Relaxed structures: Zr5Co2Ga

In Zr5Co2Ga, one Ga atom in 4 was replaced by Li, Cd or Pb. All runs used one cell of 32 atoms, in which the atoms and the lattice relaxed.

Zr5Co2Ga (I4/mcm), relaxed in r2SCAN:
{"group": "I4/mcm", "cell": {"a": 7.194, "c": 11.618}, "sites": [["Co", "8h", 0.1286, 0.3714, 0.5], ["Ga", "4a", 0, 0, 0.25], ["Zr", "4c", 0, 0, 0], ["Zr", "16l", 0.1588, 0.3412, 0.1397]]}

Zr5Co2Ga (I4/mcm), relaxed in PBEsol:
{"group": "I4/mcm", "cell": {"a": 7.076, "c": 11.63}, "sites": [["Co", "8h", 0.1271, 0.3729, 0.5], ["Ga", "4a", 0, 0, 0.25], ["Zr", "4c", 0, 0, 0], ["Zr", "16l", 0.1596, 0.3404, 0.1413]]}

Zr5Co2Ga (I4/mcm), relaxed in r2SCAN+SOC:
{"group": "I4/mcm", "cell": {"a": 7.193, "c": 11.619}, "sites": [["Co", "8h", 0.1286, 0.3714, 0.5], ["Ga", "4a", 0, 0, 0.25], ["Zr", "4c", 0, 0, 0], ["Zr", "16l", 0.1589, 0.3411, 0.1397]]}

Li substituting for Ga in Zr5Co2Ga (I4/mcm), 1 in 4, relaxed in r2SCAN:
{"group": "P422", "cell": {"a": 7.252, "c": 11.467}, "sites": [["Co", "8p", 0.1269, 0.3678, 0.2542], ["Ga", "1a", 0, 0, 0], ["Ga", "1c", 0.5, 0.5, 0], ["Ga", "1d", 0.5, 0.5, 0.5], ["Li", "1b", 0, 0, 0.5], ["Zr", "2g", 0, 0, 0.2483], ["Zr", "2h", 0.5, 0.5, 0.2482], ["Zr", "8p", 0.1577, 0.3412, 0.8897], ["Zr", "8p", 0.1635, 0.3487, 0.6107]]}

Li substituting for Ga in Zr5Co2Ga (I4/mcm), 1 in 4, relaxed in PBEsol:
{"group": "P422", "cell": {"a": 7.131, "c": 11.465}, "sites": [["Co", "8p", 0.1247, 0.3697, 0.2545], ["Ga", "1a", 0, 0, 0], ["Ga", "1c", 0.5, 0.5, 0], ["Ga", "1d", 0.5, 0.5, 0.5], ["Li", "1b", 0, 0, 0.5], ["Zr", "2g", 0, 0, 0.2482], ["Zr", "2h", 0.5, 0.5, 0.2481], ["Zr", "8p", 0.1586, 0.3404, 0.8915], ["Zr", "8p", 0.1639, 0.3471, 0.609]]}

Li substituting for Ga in Zr5Co2Ga (I4/mcm), 1 in 4, relaxed in r2SCAN+SOC:
{"group": "P422", "cell": {"a": 7.252, "c": 11.465}, "sites": [["Co", "8p", 0.1269, 0.3679, 0.2542], ["Ga", "1a", 0, 0, 0], ["Ga", "1c", 0.5, 0.5, 0], ["Ga", "1d", 0.5, 0.5, 0.5], ["Li", "1b", 0, 0, 0.5], ["Zr", "2g", 0, 0, 0.2483], ["Zr", "2h", 0.5, 0.5, 0.2482], ["Zr", "8p", 0.1578, 0.3412, 0.8897], ["Zr", "8p", 0.1634, 0.3486, 0.6106]]}

Cd substituting for Ga in Zr5Co2Ga (I4/mcm), 1 in 4, relaxed in r2SCAN:
{"group": "P422", "cell": {"a": 7.209, "c": 11.697}, "sites": [["Cd", "1b", 0, 0, 0.5], ["Co", "8p", 0.1286, 0.3706, 0.2488], ["Ga", "1a", 0, 0, 0], ["Ga", "1c", 0.5, 0.5, 0], ["Ga", "1d", 0.5, 0.5, 0.5], ["Zr", "2g", 0, 0, 0.2451], ["Zr", "2h", 0.5, 0.5, 0.248], ["Zr", "8p", 0.1591, 0.3421, 0.8911], ["Zr", "8p", 0.162, 0.3462, 0.614]]}

Cd substituting for Ga in Zr5Co2Ga (I4/mcm), 1 in 4, relaxed in PBEsol:
{"group": "P422", "cell": {"a": 7.095, "c": 11.686}, "sites": [["Cd", "1b", 0, 0, 0.5], ["Co", "8p", 0.1262, 0.3717, 0.2493], ["Ga", "1a", 0, 0, 0], ["Ga", "1c", 0.5, 0.5, 0], ["Ga", "1d", 0.5, 0.5, 0.5], ["Zr", "2g", 0, 0, 0.245], ["Zr", "2h", 0.5, 0.5, 0.2476], ["Zr", "8p", 0.1599, 0.3414, 0.8926], ["Zr", "8p", 0.1631, 0.3457, 0.6122]]}

Cd substituting for Ga in Zr5Co2Ga (I4/mcm), 1 in 4, relaxed in r2SCAN+SOC:
{"group": "P422", "cell": {"a": 7.21, "c": 11.693}, "sites": [["Cd", "1b", 0, 0, 0.5], ["Co", "8p", 0.1285, 0.3706, 0.2488], ["Ga", "1a", 0, 0, 0], ["Ga", "1c", 0.5, 0.5, 0], ["Ga", "1d", 0.5, 0.5, 0.5], ["Zr", "2g", 0, 0, 0.2451], ["Zr", "2h", 0.5, 0.5, 0.248], ["Zr", "8p", 0.1592, 0.3421, 0.891], ["Zr", "8p", 0.162, 0.3462, 0.614]]}

Pb substituting for Ga in Zr5Co2Ga (I4/mcm), 1 in 4, relaxed in r2SCAN:
{"group": "P422", "cell": {"a": 7.2, "c": 11.822}, "sites": [["Co", "8p", 0.1302, 0.3712, 0.246], ["Ga", "1a", 0, 0, 0], ["Ga", "1c", 0.5, 0.5, 0], ["Ga", "1d", 0.5, 0.5, 0.5], ["Pb", "1b", 0, 0, 0.5], ["Zr", "2g", 0, 0, 0.2408], ["Zr", "2h", 0.5, 0.5, 0.2438], ["Zr", "8p", 0.159, 0.3425, 0.8915], ["Zr", "8p", 0.1636, 0.3481, 0.6165]]}

Pb substituting for Ga in Zr5Co2Ga (I4/mcm), 1 in 4, relaxed in PBEsol:
{"group": "P422", "cell": {"a": 7.054, "c": 11.931}, "sites": [["Co", "8p", 0.1285, 0.372, 0.2463], ["Ga", "1a", 0, 0, 0], ["Ga", "1c", 0.5, 0.5, 0], ["Ga", "1d", 0.5, 0.5, 0.5], ["Pb", "1b", 0, 0, 0.5], ["Zr", "2g", 0, 0, 0.2416], ["Zr", "2h", 0.5, 0.5, 0.2412], ["Zr", "8p", 0.1591, 0.3414, 0.8936], ["Zr", "8p", 0.1653, 0.3484, 0.6155]]}

Pb substituting for Ga in Zr5Co2Ga (I4/mcm), 1 in 4, relaxed in r2SCAN+SOC:
{"group": "P422", "cell": {"a": 7.198, "c": 11.821}, "sites": [["Co", "8p", 0.13, 0.3712, 0.2462], ["Ga", "1a", 0, 0, 0], ["Ga", "1c", 0.5, 0.5, 0], ["Ga", "1d", 0.5, 0.5, 0.5], ["Pb", "1b", 0, 0, 0.5], ["Zr", "2g", 0, 0, 0.241], ["Zr", "2h", 0.5, 0.5, 0.2439], ["Zr", "8p", 0.1591, 0.3424, 0.8915], ["Zr", "8p", 0.1636, 0.348, 0.6163]]}
